Relaxed structures: TaSe2

In TaSe2, one Ta atom in 12 (site 3 of 3) was replaced by Na or Cd. All runs used one cell of 36 atoms, in which the atoms and the lattice relaxed.

TaSe2 (P-6m2), relaxed in BEEF-vdW (VASP):
{"group": "P-6m2", "cell": {"a": 3.477, "c": 27.5}, "sites": [["Se", "2g", 0, 0, 0.4387], ["Se", "2h", "1/3", "2/3", 0.0613], ["Se", "2i", "2/3", "1/3", 0.1883], ["Se", "2i", "2/3", "1/3", 0.3108], ["Ta", "1a", 0, 0, 0], ["Ta", "1d", "1/3", "2/3", 0.5], ["Ta", "2g", 0, 0, 0.2495]]}

TaSe2 (P-6m2), relaxed in r2SCAN+D3(BJ)-ATM (our DFT code):
{"group": "P-6m2", "cell": {"a": 3.453, "c": 25.881}, "sites": [["Se", "2g", 0, 0, 0.4358], ["Se", "2h", "1/3", "2/3", 0.1849], ["Se", "2h", "1/3", "2/3", 0.3131], ["Se", "2i", "2/3", "1/3", 0.0641], ["Ta", "1a", 0, 0, 0], ["Ta", "1f", "2/3", "1/3", 0.5], ["Ta", "2g", 0, 0, 0.2489]]}

Na substituting for Ta (site 3 of 3) in TaSe2 (P-6m2), 1 in 12, relaxed in r2SCAN+D3(BJ) (our DFT code):
{"group": "P31m", "cell": {"a": 6.035, "c": 25.938}, "sites": [["Na", "1a", 0, 0, 0.6678], ["Se", "1a", 0, 0, 0.4328], ["Se", "1a", 0, 0, 0.5585], ["Se", "2b", "1/3", "2/3", 0.4319], ["Se", "2b", "1/3", "2/3", 0.5595], ["Se", "3c", 0, 0.3188, 0.8226], ["Se", "3c", 0, 0.3333, 0.3123], ["Se", "3c", 0, 0.3334, 0.1853], ["Se", "3c", 0, 0.551, 0.6963], ["Se", "3c", 0, 0.6664, 0.9405], ["Se", "3c", 0, 0.6668, 0.0676], ["Ta", "1a", 0, 0, 0.0042], ["Ta", "1a", 0, 0, 0.2486], ["Ta", "2b", "1/3", "2/3", 0.0043], ["Ta", "2b", "1/3", "2/3", 0.2486], ["Ta", "2b", "1/3", "2/3", 0.7699], ["Ta", "3c", 0, 0.664, 0.4954]]}

Na substituting for Ta (site 3 of 3) in TaSe2 (P-6m2), 1 in 12, relaxed in rVV10 (our DFT code):
{"group": "P31m", "cell": {"a": 6.123, "c": 26.12}, "sites": [["Na", "1a", 0, 0, 0.6672], ["Se", "1a", 0, 0, 0.4314], ["Se", "1a", 0, 0, 0.5584], ["Se", "2b", "1/3", "2/3", 0.4305], ["Se", "2b", "1/3", "2/3", 0.5597], ["Se", "3c", 0, 0.3172, 0.8239], ["Se", "3c", 0, 0.3332, 0.3128], ["Se", "3c", 0, 0.3334, 0.1842], ["Se", "3c", 0, 0.553, 0.6963], ["Se", "3c", 0, 0.6663, 0.9401], ["Se", "3c", 0, 0.6667, 0.0687], ["Ta", "1a", 0, 0, 0.0046], ["Ta", "1a", 0, 0, 0.2483], ["Ta", "2b", "1/3", "2/3", 0.0046], ["Ta", "2b", "1/3", "2/3", 0.2483], ["Ta", "2b", "1/3", "2/3", 0.771], ["Ta", "3c", 0, 0.6637, 0.4947]]}

Na substituting for Ta (site 3 of 3) in TaSe2 (P-6m2), 1 in 12, relaxed in BEEF-vdW (VASP):
{"group": "P31m", "cell": {"a": 6.081, "c": 28.078}, "sites": [["Na", "1a", 0, 0, 0.6518], ["Se", "1a", 0, 0, 0.4319], ["Se", "1a", 0, 0, 0.5496], ["Se", "2b", "1/3", "2/3", 0.4311], ["Se", "2b", "1/3", "2/3", 0.5507], ["Se", "3c", 0, 0.3178, 0.8259], ["Se", "3c", 0, 0.3333, 0.3066], ["Se", "3c", 0, 0.3334, 0.1873], ["Se", "3c", 0, 0.6079, 0.7109], ["Se", "3c", 0, 0.6665, 0.9455], ["Se", "3c", 0, 0.6667, 0.0648], ["Ta", "1a", 0, 0, 0.0052], ["Ta", "1a", 0, 0, 0.2468], ["Ta", "2b", "1/3", "2/3", 0.0052], ["Ta", "2b", "1/3", "2/3", 0.2469], ["Ta", "2b", "1/3", "2/3", 0.7762], ["Ta", "3c", 0, 0.6637, 0.4905]]}

Na substituting for Ta (site 3 of 3) in TaSe2 (P-6m2), 1 in 12, relaxed in r2SCAN+D3(BJ)-ATM (our DFT code):
{"group": "P31m", "cell": {"a": 6.041, "c": 26.357}, "sites": [["Na", "1a", 0, 0, 0.6616], ["Se", "1a", 0, 0, 0.4315], ["Se", "1a", 0, 0, 0.5549], ["Se", "2b", "1/3", "2/3", 0.4306], ["Se", "2b", "1/3", "2/3", 0.5562], ["Se", "3c", 0, 0.3186, 0.8245], ["Se", "3c", 0, 0.3333, 0.3108], ["Se", "3c", 0, 0.3334, 0.1857], ["Se", "3c", 0, 0.5637, 0.7008], ["Se", "3c", 0, 0.6664, 0.9424], ["Se", "3c", 0, 0.6667, 0.0674], ["Ta", "1a", 0, 0, 0.005], ["Ta", "1a", 0, 0, 0.2481], ["Ta", "2b", "1/3", "2/3", 0.005], ["Ta", "2b", "1/3", "2/3", 0.2481], ["Ta", "2b", "1/3", "2/3", 0.7727], ["Ta", "3c", 0, 0.6637, 0.493]]}

Cd substituting for Ta (site 3 of 3) in TaSe2 (P-6m2), 1 in 12, relaxed in r2SCAN+D3(BJ) (our DFT code):
{"group": "P31m", "cell": {"a": 6.029, "c": 25.633}, "sites": [["Cd", "1a", 0, 0, 0.7378], ["Se", "1a", 0, 0, 0.4349], ["Se", "1a", 0, 0, 0.5639], ["Se", "2b", "1/3", "2/3", 0.4346], ["Se", "2b", "1/3", "2/3", 0.5633], ["Se", "3c", 0, 0.3333, 0.3128], ["Se", "3c", 0, 0.3334, 0.1841], ["Se", "3c", 0, 0.3455, 0.8183], ["Se", "3c", 0, 0.3836, 0.6862], ["Se", "3c", 0, 0.6665, 0.0651], ["Se", "3c", 0, 0.667, 0.9365], ["Ta", "1a", 0, 0, 0.001], ["Ta", "1a", 0, 0, 0.2483], ["Ta", "2b", "1/3", "2/3", 0.0009], ["Ta", "2b", "1/3", "2/3", 0.2483], ["Ta", "2b", "1/3", "2/3", 0.7566], ["Ta", "3c", 0, 0.6665, 0.4991]]}

Cd substituting for Ta (site 3 of 3) in TaSe2 (P-6m2), 1 in 12, relaxed in rVV10 (our DFT code):
{"group": "P31m", "cell": {"a": 6.122, "c": 25.769}, "sites": [["Cd", "1a", 0, 0, 0.7297], ["Se", "1a", 0, 0, 0.4338], ["Se", "1a", 0, 0, 0.5647], ["Se", "2b", "1/3", "2/3", 0.4335], ["Se", "2b", "1/3", "2/3", 0.5639], ["Se", "3c", 0, 0.3333, 0.3136], ["Se", "3c", 0, 0.3334, 0.1832], ["Se", "3c", 0, 0.338, 0.8196], ["Se", "3c", 0, 0.3947, 0.6862], ["Se", "3c", 0, 0.6666, 0.0661], ["Se", "3c", 0, 0.6668, 0.9357], ["Ta", "1a", 0, 0, 0.0011], ["Ta", "1a", 0, 0, 0.2482], ["Ta", "2b", "1/3", "2/3", 0.0011], ["Ta", "2b", "1/3", "2/3", 0.2483], ["Ta", "2b", "1/3", "2/3", 0.7595], ["Ta", "3c", 0, 0.6666, 0.4989]]}

Cd substituting for Ta (site 3 of 3) in TaSe2 (P-6m2), 1 in 12, relaxed in BEEF-vdW (VASP):
{"group": "P31m", "cell": {"a": 6.089, "c": 27.39}, "sites": [["Cd", "1a", 0, 0, 0.739], ["Se", "1a", 0, 0, 0.4381], ["Se", "1a", 0, 0, 0.5605], ["Se", "2b", "1/3", "2/3", 0.438], ["Se", "2b", "1/3", "2/3", 0.5601], ["Se", "3c", 0, 0.3333, 0.3085], ["Se", "3c", 0, 0.3333, 0.1863], ["Se", "3c", 0, 0.3447, 0.8171], ["Se", "3c", 0, 0.3899, 0.6915], ["Se", "3c", 0, 0.6666, 0.0608], ["Se", "3c", 0, 0.6667, 0.9387], ["Ta", "1a", 0, 0, 0.2474], ["Ta", "1a", 0, 0, 0.9999], ["Ta", "2b", "1/3", "2/3", 0.2474], ["Ta", "2b", "1/3", "2/3", 0.759], ["Ta", "2b", "1/3", "2/3", 0.9998], ["Ta", "3c", 0, 0.6666, 0.4991]]}

Cd substituting for Ta (site 3 of 3) in TaSe2 (P-6m2), 1 in 12, relaxed in r2SCAN+D3(BJ)-ATM (our DFT code):
{"group": "P31m", "cell": {"a": 6.039, "c": 25.862}, "sites": [["Cd", "1a", 0, 0, 0.7377], ["Se", "1a", 0, 0, 0.4354], ["Se", "1a", 0, 0, 0.5632], ["Se", "2b", "1/3", "2/3", 0.4351], ["Se", "2b", "1/3", "2/3", 0.5626], ["Se", "3c", 0, 0.3333, 0.3123], ["Se", "3c", 0, 0.3333, 0.1848], ["Se", "3c", 0, 0.3457, 0.8177], ["Se", "3c", 0, 0.3841, 0.6868], ["Se", "3c", 0, 0.6665, 0.0645], ["Se", "3c", 0, 0.6669, 0.9371], ["Ta", "1a", 0, 0, 0.001], ["Ta", "1a", 0, 0, 0.2484], ["Ta", "2b", "1/3", "2/3", 0.0009], ["Ta", "2b", "1/3", "2/3", 0.2484], ["Ta", "2b", "1/3", "2/3", 0.7566], ["Ta", "3c", 0, 0.6665, 0.4991]]}

Cd substituting for Ta (site 3 of 3) in TaSe2 (P-6m2), 1 in 12, relaxed in HSE06+D3(BJ) (our DFT code):
{"group": "P31m", "cell": {"a": 5.931, "c": 24.522}, "sites": [["Cd", "1a", 0, 0, 0.7396], ["Se", "1a", 0, 0, 0.4316], ["Se", "1a", 0, 0, 0.5671], ["Se", "2b", "1/3", "2/3", 0.4312], ["Se", "2b", "1/3", "2/3", 0.5661], ["Se", "3c", 0, 0.3332, 0.3154], ["Se", "3c", 0, 0.3334, 0.1806], ["Se", "3c", 0, 0.3452, 0.8215], ["Se", "3c", 0, 0.3805, 0.6831], ["Se", "3c", 0, 0.6664, 0.0686], ["Se", "3c", 0, 0.6672, 0.9339], ["Ta", "1a", 0, 0, 0.0016], ["Ta", "1a", 0, 0, 0.2477], ["Ta", "2b", "1/3", "2/3", 0.0014], ["Ta", "2b", "1/3", "2/3", 0.2478], ["Ta", "2b", "1/3", "2/3", 0.7563], ["Ta", "3c", 0, 0.6665, 0.499]]}
